Relaxed structures: WMo6

In WMo6, every Mo atom was replaced by Co, Nb, Ru or Ta. Each began in the structure of WMo6, and the atoms and the lattice relaxed within its symmetry.

WMo6 (Fmmm), relaxed in r2SCAN+rVV10 (VASP):
{"group": "Fmmm", "cell": {"a": 3.15, "b": 4.456, "c": 31.237}, "sites": [["Mo", "8i", 0, 0, 0.0716], ["Mo", "8i", 0, 0, 0.2143], ["Mo", "8i", 0, 0, 0.3569], ["W", "4b", 0, 0, 0.5]]}

WTa6 (Fmmm), relaxed in r2SCAN+rVV10 (VASP):
{"group": "Fmmm", "cell": {"a": 3.267, "b": 4.665, "c": 32.442}, "sites": [["Ta", "8i", 0, 0, 0.0684], ["Ta", "8i", 0, 0, 0.2138], ["Ta", "8i", 0, 0, 0.359], ["W", "4b", 0, 0, 0.5]]}

WNb6 (Fmmm), held on the lattice of WMo6, relaxed in PBEsol (VASP):
{"group": "Fmmm", "cell": {"a": 3.132, "b": 4.433, "c": 31.057}, "sites": [["Nb", "8i", 0, 0, 0.0699], ["Nb", "8i", 0, 0, 0.214], ["Nb", "8i", 0, 0, 0.3578], ["W", "4b", 0, 0, 0.5]]}
